Relaxed structures: K2TlCl3

Biaxial strain was applied to K2TlCl3 in the (100) plane. Positive strain is tensile. Indices refer to the conventional cell of the ordered crystal (Immm). On the cubic axes of the simpler crystal in which K and Tl aren't told apart, (100) is of the type {110}. The atoms and the rest of the lattice relaxed, so that the only stress is the imposed one.

K2TlCl3 (Immm), +0.5% biaxial strain in the (100) plane, relaxed in HSE06 (our DFT code):
{"group": "Immm", "cell": {"a": 4.504, "b": 6.432, "c": 13.68}, "sites": [["Cl", "2d", 0, 0.5, 0], ["Cl", "4j", 0, 0.5, 0.3282], ["K", "4i", 0, 0, 0.3344], ["Tl", "2a", 0, 0, 0]]}

K2TlCl3 (Immm), +0.5% biaxial strain in the (100) plane, relaxed in PBEsol (our DFT code):
{"group": "Immm", "cell": {"a": 4.412, "b": 6.299, "c": 13.405}, "sites": [["Cl", "2d", 0, 0.5, 0], ["Cl", "4j", 0, 0.5, 0.3295], ["K", "4i", 0, 0, 0.3348], ["Tl", "2a", 0, 0, 0]]}

K2TlCl3 (Immm), +0.5% biaxial strain in the (100) plane, relaxed in r2SCAN (our DFT code):
{"group": "Immm", "cell": {"a": 4.452, "b": 6.372, "c": 13.568}, "sites": [["Cl", "2d", 0, 0.5, 0], ["Cl", "4j", 0, 0.5, 0.328], ["K", "4i", 0, 0, 0.3349], ["Tl", "2a", 0, 0, 0]]}

K2TlCl3 (Immm), +0.5% biaxial strain in the (100) plane, relaxed in LDA (SIESTA):
{"group": "Immm", "cell": {"a": 4.307, "b": 6.162, "c": 13.113}, "sites": [["Cl", "2d", 0, 0.5, 0], ["Cl", "4j", 0, 0.5, 0.3278], ["K", "4i", 0, 0, 0.3353], ["Tl", "2a", 0, 0, 0]]}

K2TlCl3 (Immm), +1% biaxial strain in the (100) plane, relaxed in HSE06 (our DFT code):
{"group": "Immm", "cell": {"a": 4.485, "b": 6.464, "c": 13.748}, "sites": [["Cl", "2d", 0, 0.5, 0], ["Cl", "4j", 0, 0.5, 0.3283], ["K", "4i", 0, 0, 0.3345], ["Tl", "2a", 0, 0, 0]]}

K2TlCl3 (Immm), +1% biaxial strain in the (100) plane, relaxed in PBEsol (our DFT code):
{"group": "Immm", "cell": {"a": 4.392, "b": 6.331, "c": 13.472}, "sites": [["Cl", "2d", 0, 0.5, 0], ["Cl", "4j", 0, 0.5, 0.3296], ["K", "4i", 0, 0, 0.3348], ["Tl", "2a", 0, 0, 0]]}

K2TlCl3 (Immm), +1% biaxial strain in the (100) plane, relaxed in r2SCAN (our DFT code):
{"group": "Immm", "cell": {"a": 4.432, "b": 6.403, "c": 13.636}, "sites": [["Cl", "2d", 0, 0.5, 0], ["Cl", "4j", 0, 0.5, 0.3281], ["K", "4i", 0, 0, 0.3349], ["Tl", "2a", 0, 0, 0]]}

K2TlCl3 (Immm), +1% biaxial strain in the (100) plane, relaxed in LDA (SIESTA):
{"group": "Immm", "cell": {"a": 4.286, "b": 6.193, "c": 13.179}, "sites": [["Cl", "2d", 0, 0.5, 0], ["Cl", "4j", 0, 0.5, 0.328], ["K", "4i", 0, 0, 0.3353], ["Tl", "2a", 0, 0, 0]]}

K2TlCl3 (Immm), +1.5% biaxial strain in the (100) plane, relaxed in HSE06 (our DFT code):
{"group": "Immm", "cell": {"a": 4.467, "b": 6.496, "c": 13.816}, "sites": [["Cl", "2d", 0, 0.5, 0], ["Cl", "4j", 0, 0.5, 0.3283], ["K", "4i", 0, 0, 0.3345], ["Tl", "2a", 0, 0, 0]]}

K2TlCl3 (Immm), +1.5% biaxial strain in the (100) plane, relaxed in PBEsol (our DFT code):
{"group": "Immm", "cell": {"a": 4.373, "b": 6.362, "c": 13.539}, "sites": [["Cl", "2d", 0, 0.5, 0], ["Cl", "4j", 0, 0.5, 0.3297], ["K", "4i", 0, 0, 0.3348], ["Tl", "2a", 0, 0, 0]]}

K2TlCl3 (Immm), +1.5% biaxial strain in the (100) plane, relaxed in r2SCAN (our DFT code):
{"group": "Immm", "cell": {"a": 4.413, "b": 6.435, "c": 13.703}, "sites": [["Cl", "2d", 0, 0.5, 0], ["Cl", "4j", 0, 0.5, 0.3281], ["K", "4i", 0, 0, 0.3349], ["Tl", "2a", 0, 0, 0]]}

K2TlCl3 (Immm), +1.5% biaxial strain in the (100) plane, relaxed in LDA (SIESTA):
{"group": "Immm", "cell": {"a": 4.266, "b": 6.223, "c": 13.244}, "sites": [["Cl", "2d", 0, 0.5, 0], ["Cl", "4j", 0, 0.5, 0.3281], ["K", "4i", 0, 0, 0.3353], ["Tl", "2a", 0, 0, 0]]}

K2TlCl3 (Immm), +1.5% biaxial strain in the (100) plane, other dimensions held, relaxed in HSE06 (our DFT code):
{"group": "Immm", "cell": {"a": 4.524, "b": 6.496, "c": 13.816}, "sites": [["Cl", "2d", 0, 0.5, 0], ["Cl", "4j", 0, 0.5, 0.3285], ["K", "4i", 0, 0, 0.3344], ["Tl", "2a", 0, 0, 0]]}

K2TlCl3 (Immm), +1.5% biaxial strain in the (100) plane, other dimensions held, relaxed in PBEsol (our DFT code):
{"group": "Immm", "cell": {"a": 4.432, "b": 6.362, "c": 13.539}, "sites": [["Cl", "2d", 0, 0.5, 0], ["Cl", "4j", 0, 0.5, 0.33], ["K", "4i", 0, 0, 0.3347], ["Tl", "2a", 0, 0, 0]]}

K2TlCl3 (Immm), +1.5% biaxial strain in the (100) plane, other dimensions held, relaxed in r2SCAN (our DFT code):
{"group": "Immm", "cell": {"a": 4.472, "b": 6.435, "c": 13.703}, "sites": [["Cl", "2d", 0, 0.5, 0], ["Cl", "4j", 0, 0.5, 0.3284], ["K", "4i", 0, 0, 0.3347], ["Tl", "2a", 0, 0, 0]]}

K2TlCl3 (Immm), +1.5% biaxial strain in the (100) plane, other dimensions held, relaxed in LDA (SIESTA):
{"group": "Immm", "cell": {"a": 4.327, "b": 6.223, "c": 13.244}, "sites": [["Cl", "2d", 0, 0.5, 0], ["Cl", "4j", 0, 0.5, 0.3284], ["K", "4i", 0, 0, 0.3351], ["Tl", "2a", 0, 0, 0]]}
